Relaxed structures: LiVF6

In LiVF6, every V atom was replaced by As, Sb or Ta. Each began in the structure of LiVF6, and the atoms and the lattice relaxed within its symmetry.

LiVF6 (Fm-3m), relaxed in r2SCAN (our DFT code):
{"group": "Fm-3m", "cell": {"a": 7.566}, "sites": [["F", "24e", 0, 0, 0.265], ["Li", "4a", 0, 0, 0], ["V", "4b", 0, 0, 0.5]]}

LiVF6 (Fm-3m), relaxed in LDA (GPAW):
{"group": "Fm-3m", "cell": {"a": 7.389}, "sites": [["F", "24e", 0, 0, 0.2619], ["Li", "4a", 0, 0, 0], ["V", "4b", 0, 0, 0.5]]}

LiVF6 (Fm-3m), relaxed in r2SCAN+D3(BJ)-ATM (our DFT code):
{"group": "Fm-3m", "cell": {"a": 7.538}, "sites": [["F", "24e", 0, 0, 0.2642], ["Li", "4a", 0, 0, 0], ["V", "4b", 0, 0, 0.5]]}

LiAsF6 (Fm-3m), unstable to distortion according to a learned potential, relaxed in r2SCAN (our DFT code):
{"group": "Fm-3m", "cell": {"a": 7.5}, "sites": [["As", "4b", 0, 0, 0.5], ["F", "24e", 0, 0, 0.2688], ["Li", "4a", 0, 0, 0]]}

LiAsF6 (Fm-3m), unstable to distortion according to a learned potential, relaxed in LDA (GPAW):
{"group": "Fm-3m", "cell": {"a": 7.372}, "sites": [["As", "4b", 0, 0, 0.5], ["F", "24e", 0, 0, 0.2639], ["Li", "4a", 0, 0, 0]]}

LiAsF6 (Fm-3m), unstable to distortion according to a learned potential, relaxed in r2SCAN+D3(BJ)-ATM (our DFT code):
{"group": "Fm-3m", "cell": {"a": 7.47}, "sites": [["As", "4b", 0, 0, 0.5], ["F", "24e", 0, 0, 0.268], ["Li", "4a", 0, 0, 0]]}

LiSbF6 (Fm-3m), relaxed in r2SCAN (our DFT code):
{"group": "Fm-3m", "cell": {"a": 7.804}, "sites": [["F", "24e", 0, 0, 0.2579], ["Li", "4a", 0, 0, 0], ["Sb", "4b", 0, 0, 0.5]]}

LiSbF6 (Fm-3m), relaxed in PBEsol (our DFT code):
{"group": "Fm-3m", "cell": {"a": 7.875}, "sites": [["F", "24e", 0, 0, 0.2586], ["Li", "4a", 0, 0, 0], ["Sb", "4b", 0, 0, 0.5]]}

LiSbF6 (Fm-3m), relaxed in LDA (GPAW):
{"group": "Fm-3m", "cell": {"a": 7.625}, "sites": [["F", "24e", 0, 0, 0.255], ["Li", "4a", 0, 0, 0], ["Sb", "4b", 0, 0, 0.5]]}

LiSbF6 (Fm-3m), relaxed in r2SCAN+D3(BJ)-ATM (our DFT code):
{"group": "Fm-3m", "cell": {"a": 7.773}, "sites": [["F", "24e", 0, 0, 0.2571], ["Li", "4a", 0, 0, 0], ["Sb", "4b", 0, 0, 0.5]]}

LiTaF6 (Fm-3m), relaxed in r2SCAN (our DFT code):
{"group": "Fm-3m", "cell": {"a": 7.823}, "sites": [["F", "24e", 0, 0, 0.2566], ["Li", "4a", 0, 0, 0], ["Ta", "4b", 0, 0, 0.5]]}

LiTaF6 (Fm-3m), relaxed in LDA (GPAW):
{"group": "Fm-3m", "cell": {"a": 7.656}, "sites": [["F", "24e", 0, 0, 0.2535], ["Li", "4a", 0, 0, 0], ["Ta", "4b", 0, 0, 0.5]]}

LiTaF6 (Fm-3m), relaxed in r2SCAN+D3(BJ)-ATM (our DFT code):
{"group": "Fm-3m", "cell": {"a": 7.797}, "sites": [["F", "24e", 0, 0, 0.2559], ["Li", "4a", 0, 0, 0], ["Ta", "4b", 0, 0, 0.5]]}

LiTaF6 (Fm-3m), held on the lattice of LiVF6, relaxed in r2SCAN (our DFT code):
{"group": "Fm-3m", "cell": {"a": 7.566}, "sites": [["F", "24e", 0, 0, 0.2501], ["Li", "4a", 0, 0, 0], ["Ta", "4b", 0, 0, 0.5]]}

LiTaF6 (Fm-3m), held on the lattice of LiVF6, relaxed in PBEsol (our DFT code):
{"group": "Fm-3m", "cell": {"a": 7.613}, "sites": [["F", "24e", 0, 0, 0.2513], ["Li", "4a", 0, 0, 0], ["Ta", "4b", 0, 0, 0.5]]}

LiTaF6 (Fm-3m), held on the lattice of LiVF6, relaxed in LDA (GPAW):
{"group": "Fm-3m", "cell": {"a": 7.39}, "sites": [["F", "24e", 0, 0, 0.2472], ["Li", "4a", 0, 0, 0], ["Ta", "4b", 0, 0, 0.5]]}

LiTaF6 (Fm-3m), held on the lattice of LiVF6, relaxed in r2SCAN+D3(BJ)-ATM (our DFT code):
{"group": "Fm-3m", "cell": {"a": 7.538}, "sites": [["F", "24e", 0, 0, 0.2494], ["Li", "4a", 0, 0, 0], ["Ta", "4b", 0, 0, 0.5]]}
